Computed properties of WRh4Al3 (P4/mmm)

WRh4Al3 was derived from WCu4Al3 (P4/mmm; itself made from AlCu by substitution) by replacing Cu by Rh.

The DFT code relaxed the cell in r2SCAN, with the DFT code's soft PAW datasets, plane waves to 500 eV, Gaussian smearing of 0.1 eV. A copy was also relaxed with the hybrid HSE06 and PBEsol.

Computing times, on virtual CPUs of a shared AMD EPYC server
Method | k-points | One run
r2SCAN | 13×13×3 | 49 s on 1 CPU
PBEsol | 13×13×3 | 32 s on 1 CPU
r2SCAN+SOC | 13×13×3 | 59 s on 2 CPUs
HSE06 | 11×11×3 | 39 s on 6 CPUs
HSE12+SOC | 11×11×3 | 2 min on 16 CPUs
One run is the wall time to compute the 8-atom cell from scratch, at fixed geometry with those k-points, plus any analysis of its bands, orbitals and charges, which differs between methods.

The resistivity is only the part that phonons cause in a perfect, ordered crystal, by the Boltzmann equation with harmonic phonons and no thermal expansion. In tests, half of 74 compounds measured 1.1 to 2 times r2SCAN's value, or 1.2 to 2.1 times PBEsol's, in part from their defects. A quarter measured more, carbides often several times as much, and a few about a third less than was computed. Spin-orbit coupling is left out, and can matter with W: in tests with Ta, W, Re, Ir and Pt, leaving it out put the resistivity 4 to 36% low. The mean over directions is the inverse of the mean conductivity, and is near a polycrystal's value. HSE06 tends to make a metal's bands too wide and its moments too large, so a GGA is often nearer to measurement.

The crystal is tetragonal (P4/mmm). Its primitive cell in POSCAR format:
WRh4Al3
1.0
2.8928 0 0
0 2.8928 0
0 0 12.9251
Al Rh W
3 4 1
Direct
0 0 0.2376
0 0 0.7624
0 0 0
0.5 0.5 0.3563
0.5 0.5 0.6437
0.5 0.5 0.8825
0.5 0.5 0.1175
0 0 0.5

Method | Formation energy (eV/atom) | Volume per atom (Å³) | Resistivity from phonons at 300 K (mean over directions), in μΩ cm | Bulk modulus (GPa)
r2SCAN | −0.884 | 13.52 | n/a | n/a
HSE06 | −1.047 | 13.37 | n/a | n/a
PBEsol | −0.835 | 13.42 | 11.4 | 238

It has no band gap in r2SCAN, and the states at the Fermi level are mainly Rh d and W d. It has none in HSE06 or HSE12+SOC either.

At 0 K, PBEsol finds no imaginary vibration in a supercell of 400 atoms.